NbTi3N4 (Pmmm)

NbTi3N4 was modelled from HfTi3N4 (Pmmm; itself made from TiN by substitution) by replacing Hf by Nb.

r2SCAN: meta-GGA DFT (our DFT code), gave the structure
PBEsol: plane-wave DFT (our DFT code), relaxed for itself
MACE-MPA-0: machine-learned potential, relaxed for itself
HISS: hybrid DFT (our DFT code), at the r2SCAN geometry

Computing times, on virtual CPUs of a shared AMD EPYC server
Method | k-points | One run
r2SCAN (our DFT code) | 11×8×6 | 37 s on 1 CPU
PBEsol (our DFT code) | 11×8×6 | 30 s on 1 CPU
MS-PBEl (VASP) | 11×8×6 | not given
r2SCAN+SOC (our DFT code) | 11×8×6 | 92 s on 1 CPU
HSE06 (our DFT code) | 9×7×5 | 59 s on 2 CPUs
HISS (our DFT code) | 9×7×5 | 65 s on 2 CPUs
MACE-MPA-0 | n/a | under 1 s on 1 CPU
One run is the wall time to compute the 8-atom cell from scratch, at fixed geometry with those k-points, plus any analysis of its bands, orbitals and charges, which differs between methods.

HISS tends to make a metal's bands too wide and its moments too large, so a GGA is often nearer to measurement. HISS is a doubly range-separated hybrid on PBE, with exact exchange only at middle range. The density of states is a broadened average over interpolated bands, and can be 20% or more from the value at the Fermi level itself.

The crystal is orthorhombic (Pmmm). Its primitive cell in extended XYZ format, in Å:
8
Lattice="3.0195 0 0 0 4.2881 0 0 0 6.0651" pbc="T T T"
N 0 2.144 1.581
N 0 2.144 4.484
N 1.51 0 0
N 1.51 0 3.033
Ti 0 0 4.52
Ti 0 0 1.545
Ti 1.51 2.144 3.033
Nb 1.51 2.144 0

Property | Method and value
Formation energy (eV/atom) | r2SCAN gives −1.744, PBEsol gives −1.741, MACE-MPA-0 gives −1.576
Volume per atom (Å³) | r2SCAN gives 9.82, PBEsol gives 9.62, MACE-MPA-0 gives 9.87
Bulk modulus (GPa) | PBEsol gives 309, MACE-MPA-0 gives 262
Density of states at E_F (states/eV per atom) | r2SCAN gives 0.40, PBEsol gives 0.40, HISS gives 0.32
Shear modulus (GPa) | PBEsol gives 199, MACE-MPA-0 gives 142
Debye temperature from elasticity (K) | PBEsol gives 871, MACE-MPA-0 gives 742

It has no band gap in r2SCAN, and the states at the Fermi level are mainly Ti d and Nb d. It has none in HSE06 or HISS either. The tight-binding model GFN1-xTB disagrees on the volume per atom, giving 8.54 Å³.

At 0 K, PBEsol finds an imaginary vibration in a supercell of 192 atoms, which may only come from too few k-points.